Relaxed structures: MgZrNi2

Films of MgZrNi2 with (010) faces were cut to different thicknesses. Each has the bulk's composition, and bare surfaces. Indices refer to the conventional cell of the ordered crystal (Amm2). The in-plane lattice was held at the bulk's, and all atoms relaxed.

MgZrNi2 (Amm2), relaxed in r2SCAN:
{"group": "Amm2", "cell": {"a": 3.92, "b": 3.408, "c": 9.479}, "sites": [["Mg", "2a", 0, 0, 0.0003], ["Ni", "2a", 0, 0, 0.7198], ["Ni", "2b", 0.5, 0, 0.5737], ["Zr", "2b", 0.5, 0, 0.2895]]}

MgZrNi2 (Amm2), relaxed in PBEsol:
{"group": "Amm2", "cell": {"a": 3.922, "b": 3.363, "c": 9.432}, "sites": [["Mg", "2a", 0, 0, 0.0001], ["Ni", "2a", 0, 0, 0.7211], ["Ni", "2b", 0.5, 0, 0.5734], ["Zr", "2b", 0.5, 0, 0.2887]]}

MgZrNi2 (Amm2), relaxed in r2SCAN+rVV10:
{"group": "Amm2", "cell": {"a": 3.91, "b": 3.394, "c": 9.453}, "sites": [["Mg", "2a", 0, 0, 0.0003], ["Ni", "2a", 0, 0, 0.7198], ["Ni", "2b", 0.5, 0, 0.5733], ["Zr", "2b", 0.5, 0, 0.2898]]}

The (010) surface of MgZrNi2 (Amm2), 5.0 Å film, relaxed in r2SCAN:
12
Lattice="9.4785 0 0 0 3.9203 0 0 0 16.3626" pbc="T T F"
Ni 0.671 1.96 6.403
Ni 2.009 0 6.463
Mg 4.65 0 6.614
Zr 7.644 1.96 6.672
Mg 0.101 0 8.181
Ni 6.922 0 8.181
Zr 2.587 1.96 8.181
Ni 5.466 1.96 8.181
Mg 4.65 0 9.748
Zr 7.644 1.96 9.691
Ni 2.009 0 9.9
Ni 0.671 1.96 9.959

The (010) surface of MgZrNi2 (Amm2), 5.0 Å film, relaxed in PBEsol:
12
Lattice="9.4321 0 0 0 3.9223 0 0 0 16.3626" pbc="T T F"
Ni 0.665 1.961 6.429
Ni 2.015 0 6.503
Mg 4.634 0 6.599
Zr 7.604 1.961 6.69
Mg 0.086 0 8.181
Ni 6.865 0 8.181
Zr 2.584 1.961 8.181
Ni 5.432 1.961 8.181
Zr 7.604 1.961 9.673
Mg 4.634 0 9.764
Ni 2.015 0 9.859
Ni 0.665 1.961 9.933

The (010) surface of MgZrNi2 (Amm2), 5.0 Å film, relaxed in r2SCAN+rVV10:
12
Lattice="9.4526 0 0 0 3.9099 0 0 0 16.3626" pbc="T T F"
Ni 0.669 1.955 6.409
Ni 2.003 0 6.465
Mg 4.641 0 6.602
Zr 7.622 1.955 6.67
Mg 0.099 0 8.181
Ni 6.897 0 8.181
Zr 2.586 1.955 8.181
Ni 5.447 1.955 8.181
Zr 7.622 1.955 9.693
Mg 4.641 0 9.761
Ni 2.003 0 9.898
Ni 0.669 1.955 9.954

The (010) surface of MgZrNi2 (Amm2), 6.7 Å film, relaxed in r2SCAN:
16
Lattice="9.4785 0 0 0 3.9203 0 0 0 18.0438" pbc="T T F"
Ni 1.987 0 6.532
Mg 4.633 0 6.474
Ni 0.672 1.96 6.594
Zr 7.656 1.96 6.637
Ni 6.857 0 8.006
Ni 5.45 1.96 7.999
Zr 2.707 1.96 8.154
Mg 0.054 0 8.282
Mg 4.793 0 9.762
Zr 7.446 1.96 9.89
Ni 2.117 0 10.037
Ni 0.71 1.96 10.045
Zr 2.917 1.96 11.407
Ni 5.411 1.96 11.45
Ni 6.727 0 11.512
Mg 9.372 0 11.569

The (010) surface of MgZrNi2 (Amm2), 6.7 Å film, relaxed in PBEsol:
16
Lattice="9.4321 0 0 0 3.9223 0 0 0 18.0438" pbc="T T F"
Mg 4.619 0 6.492
Ni 1.991 0 6.576
Ni 0.661 1.961 6.629
Zr 7.61 1.961 6.669
Ni 6.825 0 8.039
Ni 5.419 1.961 8.025
Zr 2.7 1.961 8.167
Mg 0.042 0 8.288
Mg 4.758 0 9.755
Zr 7.416 1.961 9.877
Ni 2.109 0 10.005
Ni 0.703 1.961 10.019
Zr 2.894 1.961 11.375
Ni 5.377 1.961 11.415
Ni 6.707 0 11.468
Mg 9.335 0 11.552

The (010) surface of MgZrNi2 (Amm2), 6.7 Å film, relaxed in r2SCAN+rVV10:
16
Lattice="9.4526 0 0 0 3.9099 0 0 0 18.0438" pbc="T T F"
Ni 1.982 0 6.537
Mg 4.624 0 6.466
Ni 0.67 1.955 6.606
Zr 7.633 1.955 6.635
Ni 6.836 0 8.011
Ni 5.432 1.955 8.005
Zr 2.705 1.955 8.16
Mg 0.052 0 8.286
Mg 4.778 0 9.758
Zr 7.431 1.955 9.884
Ni 2.11 0 10.033
Ni 0.705 1.955 10.039
Zr 2.907 1.955 11.409
Ni 5.396 1.955 11.438
Ni 6.708 0 11.506
Mg 9.35 0 11.578

The (010) surface of MgZrNi2 (Amm2), 8.4 Å film, relaxed in r2SCAN:
20
Lattice="9.4785 0 0 0 3.9203 0 0 0 19.7251" pbc="T T F"
Ni 1.999 0 6.502
Mg 4.651 0 6.476
Ni 0.636 1.96 6.562
Zr 7.619 1.96 6.623
Ni 6.852 0 8.037
Ni 5.467 1.96 8.035
Zr 2.707 1.96 8.12
Mg 0.039 0 8.205
Ni 2.125 0 9.863
Mg 4.784 0 9.863
Ni 0.693 1.96 9.863
Zr 7.494 1.96 9.863
Mg 0.039 0 11.521
Zr 2.707 1.96 11.605
Ni 6.852 0 11.688
Ni 5.467 1.96 11.69
Zr 7.619 1.96 13.102
Ni 1.999 0 13.223
Mg 4.651 0 13.249
Ni 0.636 1.96 13.163

The (010) surface of MgZrNi2 (Amm2), 8.4 Å film, relaxed in PBEsol:
20
Lattice="9.4321 0 0 0 3.9223 0 0 0 19.7251" pbc="T T F"
Mg 4.635 0 6.511
Ni 2.002 0 6.558
Ni 0.634 1.961 6.605
Zr 7.574 1.961 6.676
Ni 6.817 0 8.079
Zr 2.698 1.961 8.145
Ni 5.431 1.961 8.082
Mg 0.03 0 8.225
Ni 2.121 0 9.863
Mg 4.753 0 9.863
Ni 0.692 1.961 9.863
Zr 7.462 1.961 9.863
Mg 0.03 0 11.5
Ni 6.817 0 11.646
Zr 2.698 1.961 11.58
Ni 5.431 1.961 11.643
Zr 7.574 1.961 13.049
Ni 0.634 1.961 13.12
Ni 2.002 0 13.168
Mg 4.635 0 13.214

The (010) surface of MgZrNi2 (Amm2), 8.4 Å film, relaxed in r2SCAN+rVV10:
20
Lattice="9.4526 0 0 0 3.9099 0 0 0 19.7251" pbc="T T F"
Ni 1.993 0 6.511
Mg 4.643 0 6.468
Ni 0.635 1.955 6.578
Zr 7.598 1.955 6.625
Ni 6.829 0 8.043
Ni 5.448 1.955 8.043
Zr 2.707 1.955 8.128
Mg 0.036 0 8.212
Ni 2.12 0 9.863
Mg 4.771 0 9.863
Ni 0.689 1.955 9.863
Zr 7.476 1.955 9.863
Mg 0.036 0 11.513
Zr 2.707 1.955 11.598
Ni 6.829 0 11.682
Ni 5.448 1.955 11.682
Ni 0.635 1.955 13.148
Zr 7.598 1.955 13.1
Ni 1.993 0 13.214
Mg 4.643 0 13.257

The (010) surface of MgZrNi2 (Amm2), 10.1 Å film, relaxed in r2SCAN:
24
Lattice="9.4785 0 0 0 3.9203 0 0 0 21.4064" pbc="T T F"
Mg 4.642 0 6.438
Ni 1.991 0 6.496
Ni 0.647 1.96 6.504
Zr 7.622 1.96 6.581
Ni 6.863 0 7.998
Ni 5.459 1.96 7.985
Zr 2.694 1.96 8.103
Mg 0.037 0 8.19
Mg 4.764 0 9.771
Zr 7.504 1.96 9.847
Ni 2.085 0 9.883
Ni 0.714 1.96 9.912
Ni 6.824 0 11.524
Ni 5.453 1.96 11.494
Mg 0.025 0 11.636
Zr 2.764 1.96 11.559
Mg 4.776 0 13.217
Zr 7.433 1.96 13.303
Ni 2.123 0 13.409
Ni 0.72 1.96 13.421
Zr 2.883 1.96 14.826
Ni 6.73 0 14.911
Ni 5.386 1.96 14.903
Mg 9.381 0 14.968

The (010) surface of MgZrNi2 (Amm2), 10.1 Å film, relaxed in PBEsol:
24
Lattice="9.4321 0 0 0 3.9223 0 0 0 21.4064" pbc="T T F"
Mg 4.627 0 6.486
Ni 1.995 0 6.569
Ni 0.638 1.961 6.582
Zr 7.577 1.961 6.643
Ni 5.426 1.961 8.042
Ni 6.828 0 8.053
Zr 2.688 1.961 8.146
Mg 0.026 0 8.232
Mg 4.738 0 9.794
Ni 2.089 0 9.889
Ni 0.707 1.961 9.918
Zr 7.462 1.961 9.855
Ni 6.805 0 11.517
Ni 5.423 1.961 11.489
Mg 0.022 0 11.612
Zr 2.746 1.961 11.552
Mg 4.742 0 13.175
Zr 7.404 1.961 13.261
Ni 2.112 0 13.353
Ni 0.71 1.961 13.364
Ni 6.711 0 14.837
Zr 2.861 1.961 14.764
Ni 5.355 1.961 14.825
Mg 9.344 0 14.921

The (010) surface of MgZrNi2 (Amm2), 10.1 Å film, relaxed in r2SCAN+rVV10:
24
Lattice="9.4526 0 0 0 3.9099 0 0 0 21.4064" pbc="T T F"
Mg 4.633 0 6.438
Ni 1.986 0 6.511
Ni 0.644 1.955 6.525
Zr 7.601 1.955 6.587
Ni 6.841 0 8.01
Ni 5.442 1.955 8.001
Zr 2.694 1.955 8.116
Mg 0.034 0 8.202
Mg 4.751 0 9.776
Zr 7.485 1.955 9.85
Ni 2.081 0 9.885
Ni 0.707 1.955 9.916
Ni 6.807 0 11.521
Ni 5.434 1.955 11.49
Mg 0.024 0 11.631
Zr 2.758 1.955 11.557
Mg 4.761 0 13.204
Zr 7.42 1.955 13.29
Ni 2.115 0 13.396
Ni 0.715 1.955 13.405
Zr 2.875 1.955 14.819
Ni 6.712 0 14.896
Ni 5.371 1.955 14.881
Mg 9.36 0 14.968
